Relaxed structures: Zn2SnSiP4

In Zn2SnSiP4, a fraction x of the P atoms was replaced by Sb. Every composition used one cell of 8 atoms with 4 of these sites, and the atoms and the lattice relaxed.

Zn2SnSiP4 (I-4), relaxed in HSE06 (our DFT code):
{"group": "I-4", "cell": {"a": 5.533, "c": 10.914}, "sites": [["P", "8g", 0.2288, 0.2515, 0.1332], ["Si", "2c", 0, 0.5, 0.25], ["Sn", "2b", 0, 0, 0.5], ["Zn", "2a", 0, 0, 0], ["Zn", "2d", 0, 0.5, 0.75]]}

Zn2SnSiP4 (I-4), relaxed in PBEsol+D3(BJ) (VASP):
{"group": "I-4", "cell": {"a": 5.438, "c": 10.78}, "sites": [["P", "8g", 0.228, 0.2444, 0.1337], ["Si", "2c", 0, 0.5, 0.25], ["Sn", "2b", 0, 0, 0.5], ["Zn", "2a", 0, 0, 0], ["Zn", "2d", 0, 0.5, 0.75]]}

Zn2SnSiP4 (I-4), relaxed in MS-B86bl (VASP):
{"group": "I-4", "cell": {"a": 5.546, "c": 10.938}, "sites": [["P", "8g", 0.2279, 0.2493, 0.1334], ["Si", "2c", 0, 0.5, 0.25], ["Sn", "2b", 0, 0, 0.5], ["Zn", "2a", 0, 0, 0], ["Zn", "2d", 0, 0.5, 0.75]]}

Zn2SnSiP4 (I-4), relaxed in LDA (CP2K):
{"group": "I-4", "cell": {"a": 5.44, "c": 10.771}, "sites": [["P", "8g", 0.2297, 0.2463, 0.1329], ["Si", "2c", 0, 0.5, 0.25], ["Sn", "2b", 0, 0, 0.5], ["Zn", "2a", 0, 0, 0], ["Zn", "2d", 0, 0.5, 0.75]]}

Zn2SnSiSbP3 (P1), relaxed in PBEsol (our DFT code):
8
Lattice="-2.8347 2.7962 5.5877 2.7903 -2.8483 5.5916 2.8511 2.8647 -5.614" pbc="T T T"
P 4.299 1.313 -1.522
P 1.318 1.411 1.472
Zn 2.712 -0.141 2.695
Si 0.109 2.902 2.715
Sb -1.51 1.522 4.104
Sn 0.069 -0.114 5.631
Zn 2.669 -2.725 5.723
P 1.521 1.396 7.059

Zn2SnSiSb2P2 (P1), relaxed in PBEsol (our DFT code):
8
Lattice="-2.9553 2.9084 5.7513 2.8634 -2.9244 5.7129 2.9532 2.9223 -5.7594" pbc="T T T"
P 4.41 1.37 -1.564
Zn 5.552 0.001 -0.046
Sb 1.344 1.392 1.5
Zn 2.923 -0.262 2.847
Si 0.005 3.126 2.859
Sb -1.557 1.59 4.226
Sn 0.149 -0.002 5.731
P 1.529 1.493 7.247

Zn2SnSiSb2P2 (P1), relaxed in r2SCAN (our DFT code):
8
Lattice="-2.9697 2.9257 5.7807 2.8803 -2.9384 5.7419 2.9677 2.9363 -5.787" pbc="T T T"
P 4.42 1.373 -1.571
Zn 5.592 -0.001 -0.045
Sb 1.349 1.417 1.505
Zn 2.935 -0.253 2.861
Si 0.002 3.143 2.875
Sb -1.549 1.595 4.252
Sn 0.153 -0.003 5.76
P 1.537 1.491 7.285

Zn2SnSiSb2P2 (P1), relaxed in PBEsol+D3(BJ) (VASP):
8
Lattice="-2.9272 2.8805 5.6964 2.8357 -2.8965 5.6582 2.9254 2.8947 -5.7045" pbc="T T T"
P 4.375 1.358 -1.552
Zn 5.495 0 -0.047
Sb 1.33 1.369 1.484
Zn 2.897 -0.258 2.82
Si 0.007 3.098 2.832
Sb -1.55 1.575 4.187
Sn 0.149 -0.002 5.677
P 1.515 1.485 7.181

Zn2SnSiSb2P2 (P1), relaxed in MS-B86bl (VASP):
8
Lattice="-2.9895 2.9295 5.7999 2.8872 -2.9485 5.7579 2.9884 2.9473 -5.8095" pbc="T T T"
P 4.435 1.378 -1.587
Zn 5.622 0.005 -0.057
Sb 1.357 1.405 1.51
Zn 2.957 -0.246 2.885
Si 0 3.149 2.873
Sb -1.563 1.605 4.267
Sn 0.137 -0.01 5.779
P 1.539 1.488 7.303

Zn2SnSiSb2P2 (P1), relaxed in LDA (CP2K):
8
Lattice="-2.9289 2.8804 5.7036 2.8381 -2.8988 5.6669 2.9277 2.8976 -5.7129" pbc="T T T"
P 4.368 1.364 -1.546
Zn 5.511 0 -0.045
Sb 1.341 1.385 1.479
Zn 2.893 -0.253 2.824
Si 0.004 3.093 2.835
Sb -1.538 1.565 4.198
Sn 0.144 -0.002 5.684
P 1.508 1.475 7.184

Zn2SnSiSb3P (P1), relaxed in PBEsol (our DFT code):
8
Lattice="-3.0209 2.9597 5.9299 2.9884 -3.021 5.9444 3.0102 3.0103 -5.9609" pbc="T T T"
P 4.516 1.389 -1.591
Sb 1.395 1.385 1.554
Si 0.116 3.071 3.028
Zn 2.868 -0.179 3.06
Sb -1.551 1.581 4.372
Zn 2.854 -2.882 5.808
Sn 0.094 -0.128 5.891
Sb 1.614 1.56 7.5

Zn2SnSiSb3P (P1), relaxed in r2SCAN (our DFT code):
8
Lattice="-3.0364 2.9805 5.9593 3.0027 -3.034 5.9693 3.0282 3.0258 -5.9863" pbc="T T T"
P 4.534 1.396 -1.599
Sb 1.401 1.413 1.561
Si 0.118 3.095 3.047
Zn 2.885 -0.17 3.067
Sb -1.546 1.594 4.397
Zn 2.871 -2.9 5.841
Sn 0.093 -0.129 5.914
Sb 1.616 1.557 7.532

Zn2SnSiSb4 (I-4), relaxed in HSE06 (our DFT code):
{"group": "I-4", "cell": {"a": 6.201, "c": 12.324}, "sites": [["Sb", "8g", 0.2328, 0.2433, 0.1314], ["Si", "2c", 0, 0.5, 0.25], ["Sn", "2b", 0, 0, 0.5], ["Zn", "2a", 0, 0, 0], ["Zn", "2d", 0, 0.5, 0.75]]}

Zn2SnSiSb4 (I-4), relaxed in MS-B86bl (VASP):
{"group": "I-4", "cell": {"a": 6.208, "c": 12.357}, "sites": [["Sb", "8g", 0.2328, 0.2387, 0.1314], ["Si", "2c", 0, 0.5, 0.25], ["Sn", "2b", 0, 0, 0.5], ["Zn", "2a", 0, 0, 0], ["Zn", "2d", 0, 0.5, 0.75]]}
